Relaxed structures: K2TiO3

In K2TiO3, one Ti atom in 6 was replaced by V, Zr or Hf. All runs used one cell of 36 atoms, in which the atoms and the lattice relaxed.

K2TiO3 (Cmcm), relaxed in B3LYP:
{"group": "Cmcm", "cell": {"a": 10.191, "b": 6.999, "c": 5.507}, "sites": [["K", "8g", 0.1636, 0.1458, 0.75], ["O", "4c", 0, 0.1648, 0.25], ["O", "8e", 0.1242, 0.5, 0], ["Ti", "4c", 0, 0.4154, 0.25]]}

V substituting for Ti in K2TiO3 (Cmcm), 1 in 6, spin-polarized, relaxed in HSE06:
36
Lattice="-5.0406 3.4792 -5.4394 5.0406 3.4792 -5.4394 0 -6.9592 -5.4399" pbc="T T T"
K -1.649 -1.027 -12.26
K 1.649 -1.027 -12.26
O 0 1.14 -12.187
Ti 0 2.886 -12.229
O -1.248 -3.485 -10.864
O 1.248 -3.485 -10.864
O -1.259 3.489 -10.874
O 1.259 3.489 -10.874
V 0 -2.859 -9.524
K -3.373 -2.459 -9.53
K 3.373 -2.459 -9.53
O 0 -1.18 -9.529
K -1.653 1.041 -9.517
K 1.653 1.041 -9.517
Ti 0 4.077 -9.509
O 0 5.822 -9.503
O -1.249 -3.471 -8.179
O 1.249 -3.471 -8.179
O -3.781 -0.018 -8.159
O 3.781 -0.018 -8.159
O -1.26 3.486 -8.151
O 1.26 3.486 -8.151
O 0 -5.815 -6.837
Ti 0 -4.067 -6.822
K -1.646 -1.03 -6.783
K 1.646 -1.03 -6.783
O 0 1.139 -6.811
K -3.396 2.454 -6.796
K 3.396 2.454 -6.796
Ti 0 2.889 -6.786
O -1.261 -3.485 -5.449
O 1.261 -3.485 -5.449
Ti 0 -2.907 -4.086
O 0 -1.161 -4.085
K -1.63 1.037 -4.073
K 1.63 1.037 -4.073

V substituting for Ti in K2TiO3 (Cmcm), 1 in 6, spin-polarized, relaxed in PBEsol:
36
Lattice="-4.9895 3.4523 -5.4041 4.9895 3.4523 -5.4041 0 -6.9057 -5.4048" pbc="T T T"
K -1.629 -1.028 -12.183
K 1.629 -1.028 -12.183
O 0 1.1 -12.1
Ti 0 2.857 -12.148
O -1.259 -3.463 -10.784
O 1.259 -3.463 -10.784
O -1.266 3.463 -10.801
O 1.266 3.463 -10.801
V 0 -2.834 -9.463
K -3.345 -2.426 -9.472
K 3.345 -2.426 -9.472
O 0 -1.145 -9.467
K -1.631 1.044 -9.455
K 1.631 1.044 -9.455
Ti 0 4.055 -9.442
O 0 5.811 -9.436
O -1.26 -3.447 -8.136
O 1.26 -3.447 -8.136
O -3.723 -0.018 -8.108
O 3.723 -0.018 -8.108
O -1.268 3.462 -8.093
O 1.268 3.462 -8.093
O 0 -5.801 -6.797
Ti 0 -4.041 -6.787
O 0 1.098 -6.769
K -1.626 -1.032 -6.741
K 1.626 -1.032 -6.741
K -3.365 2.423 -6.748
K 3.365 2.423 -6.748
Ti 0 2.86 -6.734
O -1.269 -3.454 -5.419
O 1.269 -3.454 -5.419
Ti 0 -2.876 -4.064
O 0 -1.12 -4.062
K -1.611 1.031 -4.044
K 1.611 1.031 -4.044

V substituting for Ti in K2TiO3 (Cmcm), 1 in 6, spin-polarized, relaxed in r2SCAN:
36
Lattice="-5.0063 3.4757 -5.4291 5.0063 3.4757 -5.4291 0 -6.9522 -5.4295" pbc="T T T"
K -1.631 -1.033 -12.236
K 1.631 -1.033 -12.236
O 0 1.12 -12.165
Ti 0 2.879 -12.206
O -1.266 3.484 -10.853
O 1.266 3.484 -10.853
O -1.256 -3.482 -10.841
O 1.256 -3.482 -10.841
V 0 -2.849 -9.506
K -3.36 -2.448 -9.513
K 3.36 -2.448 -9.513
O 0 -1.158 -9.51
K -1.634 1.046 -9.497
K 1.634 1.046 -9.497
Ti 0 4.077 -9.49
O 0 5.835 -9.486
O -1.257 -3.469 -8.166
O 1.257 -3.469 -8.166
O -3.74 -0.017 -8.144
O 3.74 -0.017 -8.144
O -1.267 3.484 -8.134
O 1.267 3.484 -8.134
O 0 -5.827 -6.823
Ti 0 -4.067 -6.812
K -1.628 -1.036 -6.772
K 1.628 -1.036 -6.772
O 0 1.119 -6.799
K -3.38 2.444 -6.781
K 3.38 2.444 -6.781
Ti 0 2.882 -6.771
O -1.269 -3.479 -5.44
O 1.269 -3.479 -5.44
Ti 0 -2.898 -4.079
O 0 -1.14 -4.078
K -1.613 1.039 -4.065
K 1.613 1.039 -4.065

V substituting for Ti in K2TiO3 (Cmcm), 1 in 6, spin-polarized, relaxed in B3LYP:
36
Lattice="-5.0885 3.4968 -5.4947 5.0885 3.4968 -5.4947 0 -6.9943 -5.4952" pbc="T T T"
K -1.669 -1.023 -12.385
K 1.669 -1.023 -12.385
Ti 0 2.902 -12.352
O 0 1.148 -12.307
O -1.255 -3.505 -10.976
O 1.255 -3.505 -10.976
O -1.266 3.509 -10.984
O 1.266 3.509 -10.984
V 0 -2.872 -9.621
K -3.399 -2.479 -9.627
K 3.399 -2.479 -9.627
O 0 -1.185 -9.628
K -1.673 1.036 -9.613
K 1.673 1.036 -9.613
Ti 0 4.1 -9.605
O 0 5.853 -9.596
O -1.256 -3.488 -8.26
O 1.256 -3.488 -8.26
O -3.822 -0.018 -8.242
O 3.822 -0.018 -8.242
O -1.267 3.504 -8.234
O 1.267 3.504 -8.234
O 0 -5.845 -6.909
Ti 0 -4.089 -6.892
K -1.667 -1.026 -6.85
K 1.667 -1.026 -6.85
O 0 1.144 -6.884
K -3.423 2.475 -6.865
K 3.423 2.475 -6.865
Ti 0 2.902 -6.857
O -1.268 -3.505 -5.504
O 1.268 -3.505 -5.504
Ti 0 -2.922 -4.127
O 0 -1.169 -4.129
K -1.65 1.033 -4.113
K 1.65 1.033 -4.113

Zr substituting for Ti in K2TiO3 (Cmcm), 1 in 6, relaxed in PBEsol:
36
Lattice="-5.0309 3.4615 -5.4977 5.0309 3.4615 -5.4977 0 -6.9257 -5.4994" pbc="T T T"
K -1.635 -1.015 -12.372
K 1.635 -1.015 -12.372
O 0 1.125 -12.447
Ti 0 2.879 -12.386
O -1.267 3.458 -11.013
O 1.267 3.458 -11.013
Zr 0 -2.859 -9.622
K -3.439 -2.444 -9.617
K 3.439 -2.444 -9.617
O 0 -0.955 -9.644
K -1.656 1.047 -9.622
K 1.656 1.047 -9.622
Ti 0 4.04 -9.645
O 0 5.795 -9.622
O -1.265 3.439 -8.288
O 1.265 3.439 -8.288
O -1.307 -3.513 -8.16
O 1.307 -3.513 -8.16
O -3.764 0.021 -8.239
O 3.764 0.021 -8.239
K -1.657 -1.011 -6.857
K 1.657 -1.011 -6.857
O 0 1.094 -6.911
K -3.398 2.435 -6.888
K 3.398 2.435 -6.888
Ti 0 2.843 -6.931
Ti 0 -4.072 -6.797
O 0 -5.823 -6.747
O -1.308 3.416 -5.58
O 1.308 3.416 -5.58
O -1.264 -3.46 -5.454
O 1.264 -3.46 -5.454
Ti 0 -2.853 -4.1
O 0 -1.092 -4.105
K -1.675 1.005 -4.134
K 1.675 1.005 -4.134

Zr substituting for Ti in K2TiO3 (Cmcm), 1 in 6, relaxed in r2SCAN:
36
Lattice="-5.0489 3.4844 -5.5175 5.0489 3.4844 -5.5175 0 -6.9717 -5.5194" pbc="T T T"
O 0 1.145 -12.491
K -1.638 -1.02 -12.416
K 1.638 -1.02 -12.416
Ti 0 2.899 -12.43
O -1.266 3.48 -11.053
O 1.266 3.48 -11.053
Zr 0 -2.879 -9.657
K -3.453 -2.464 -9.651
K 3.453 -2.464 -9.651
O 0 -0.973 -9.682
K -1.661 1.053 -9.655
K 1.661 1.053 -9.655
Ti 0 4.064 -9.681
O 0 5.82 -9.66
O -3.782 0.02 -8.268
O 3.782 0.02 -8.268
O -1.264 3.463 -8.319
O 1.264 3.463 -8.319
O -1.308 -3.536 -8.189
O 1.308 -3.536 -8.189
Ti 0 2.864 -6.957
K -1.661 -1.016 -6.88
K 1.661 -1.016 -6.88
O 0 1.113 -6.939
K -3.414 2.455 -6.915
K 3.414 2.455 -6.915
O 0 -5.848 -6.771
Ti 0 -4.095 -6.821
O -1.309 3.437 -5.6
O 1.309 3.437 -5.6
O -1.263 -3.482 -5.473
O 1.263 -3.482 -5.473
K -1.679 1.01 -4.15
K 1.679 1.01 -4.15
Ti 0 -2.875 -4.113
O 0 -1.113 -4.118

Zr substituting for Ti in K2TiO3 (Cmcm), 1 in 6, relaxed in B3LYP:
36
Lattice="-5.13 3.5082 -5.5805 5.13 3.5082 -5.5805 0 -7.0196 -5.5826" pbc="T T T"
K -1.677 -1.012 -12.557
K 1.677 -1.012 -12.557
O 0 1.173 -12.641
Ti 0 2.924 -12.574
O -1.267 3.5 -11.178
O 1.267 3.5 -11.178
Zr 0 -2.908 -9.768
K -3.502 -2.494 -9.763
K 3.502 -2.494 -9.763
O 0 -0.998 -9.794
K -1.696 1.04 -9.765
K 1.696 1.04 -9.765
Ti 0 4.084 -9.792
O 0 5.836 -9.771
O -3.865 0.026 -8.363
O 3.865 0.026 -8.363
O -1.265 3.48 -8.416
O 1.265 3.48 -8.416
O -1.307 -3.559 -8.282
O 1.307 -3.559 -8.282
K -1.7 -1.008 -6.962
K 1.7 -1.008 -6.962
O 0 1.14 -7.018
K -3.456 2.486 -6.991
K 3.456 2.486 -6.991
Ti 0 2.886 -7.039
Ti 0 -4.118 -6.895
O 0 -5.867 -6.843
O -1.309 3.461 -5.666
O 1.309 3.461 -5.666
O -1.262 -3.502 -5.534
O 1.262 -3.502 -5.534
Ti 0 -2.893 -4.159
O 0 -1.135 -4.163
K -1.721 0.999 -4.197
K 1.721 0.999 -4.197

Hf substituting for Ti in K2TiO3 (Cmcm), 1 in 6, relaxed in PBEsol:
36
Lattice="-5.0284 3.4618 -5.489 5.0284 3.4618 -5.489 0 -6.9266 -5.4908" pbc="T T T"
K -1.635 -1.016 -12.351
K 1.635 -1.016 -12.351
O 0 1.124 -12.426
Ti 0 2.878 -12.366
O -1.267 3.456 -10.994
O 1.267 3.456 -10.994
Hf 0 -2.865 -9.605
K -3.434 -2.444 -9.601
K 3.434 -2.444 -9.601
O 0 -0.967 -9.617
K -1.651 1.041 -9.609
K 1.651 1.041 -9.609
Ti 0 4.04 -9.629
O 0 5.794 -9.61
O -1.266 3.439 -8.27
O 1.266 3.439 -8.27
O -1.305 -3.509 -8.159
O 1.305 -3.509 -8.159
O -3.762 0.021 -8.228
O 3.762 0.021 -8.228
K -1.652 -1.012 -6.854
K 1.652 -1.012 -6.854
O 0 1.099 -6.89
K -3.395 2.435 -6.872
K 3.395 2.435 -6.872
Ti 0 2.848 -6.916
Ti 0 -4.072 -6.791
O 0 -5.822 -6.745
O -1.306 3.426 -5.56
O 1.306 3.426 -5.56
O -1.264 -3.461 -5.451
O 1.264 -3.461 -5.451
Ti 0 -2.853 -4.096
O 0 -1.094 -4.101
K -1.671 1.003 -4.128
K 1.671 1.003 -4.128

Hf substituting for Ti in K2TiO3 (Cmcm), 1 in 6, relaxed in r2SCAN:
36
Lattice="-5.0456 3.4847 -5.5069 5.0456 3.4847 -5.5069 0 -6.9726 -5.5089" pbc="T T T"
O 0 1.144 -12.466
K -1.637 -1.021 -12.391
K 1.637 -1.021 -12.391
Ti 0 2.898 -12.406
O -1.267 3.478 -11.03
O 1.267 3.478 -11.03
O 0 -0.989 -9.65
Ti 0 4.063 -9.661
Hf 0 -2.887 -9.637
K -3.448 -2.463 -9.633
K 3.448 -2.463 -9.633
K -1.655 1.046 -9.639
K 1.655 1.046 -9.639
O 0 5.82 -9.644
O -3.779 0.02 -8.254
O 3.779 0.02 -8.254
O -1.265 3.463 -8.297
O 1.265 3.463 -8.297
O -1.305 -3.531 -8.187
O 1.305 -3.531 -8.187
K -1.656 -1.018 -6.875
K 1.656 -1.018 -6.875
O 0 1.119 -6.914
K -3.41 2.455 -6.897
K 3.41 2.455 -6.897
Ti 0 2.869 -6.938
O 0 -5.847 -6.768
Ti 0 -4.095 -6.814
O -1.306 3.448 -5.577
O 1.306 3.448 -5.577
O -1.264 -3.482 -5.47
O 1.264 -3.482 -5.47
Ti 0 -2.875 -4.109
O 0 -1.114 -4.113
K -1.674 1.009 -4.142
K 1.674 1.009 -4.142
